Relaxed structures: Be2HgSSe2

In Be2HgSSe2, every Be atom was replaced by Ca or Cd. Each began in the structure of Be2HgSSe2, and the atoms and the lattice relaxed within its symmetry.

Be2HgSSe2 (Cmc21), relaxed in r2SCAN (our DFT code):
{"group": "Cmc2_1", "cell": {"a": 11.268, "b": 6.616, "c": 6.265}, "sites": [["Be", "8b", 0.1654, 0.1652, 0.9956], ["Hg", "4a", 0, 0.328, 0.4805], ["S", "4a", 0, 0.2908, 0.072], ["Se", "8b", 0.1892, 0.1439, 0.6372]]}

Be2HgSSe2 (Cmc21), relaxed in WC (Quantum ESPRESSO):
{"group": "Cmc2_1", "cell": {"a": 11.211, "b": 6.577, "c": 6.234}, "sites": [["Be", "8b", 0.1653, 0.1657, 0.9957], ["Hg", "4a", 0, 0.3273, 0.4795], ["S", "4a", 0, 0.2921, 0.0721], ["Se", "8b", 0.1891, 0.1437, 0.6376]]}

Ca2HgSSe2 (Cmc21), relaxed in PBEsol (our DFT code):
{"group": "Cmc2_1", "cell": {"a": 14.321, "b": 8.185, "c": 5.892}, "sites": [["Ca", "8b", 0.1585, 0.1801, 0.9379], ["Hg", "4a", 0, 0.3381, 0.4931], ["S", "4a", 0, 0.3563, 0.9402], ["Se", "8b", 0.1597, 0.1711, 0.4363]]}

Cd2HgSSe2 (Cmc21), relaxed in r2SCAN (our DFT code):
{"group": "Cmc2_1", "cell": {"a": 12.867, "b": 7.426, "c": 7.004}, "sites": [["Cd", "8b", 0.162, 0.172, 0.0037], ["Hg", "4a", 0, 0.3412, 0.5204], ["S", "4a", 0, 0.3353, 0.8876], ["Se", "8b", 0.1661, 0.1668, 0.3832]]}

Cd2HgSSe2 (Cmc21), relaxed in WC (Quantum ESPRESSO):
{"group": "Cmc2_1", "cell": {"a": 12.783, "b": 7.379, "c": 6.96}, "sites": [["Cd", "8b", 0.1619, 0.1722, 0.0036], ["Hg", "4a", 0, 0.3412, 0.5205], ["S", "4a", 0, 0.3357, 0.8876], ["Se", "8b", 0.166, 0.1667, 0.3832]]}
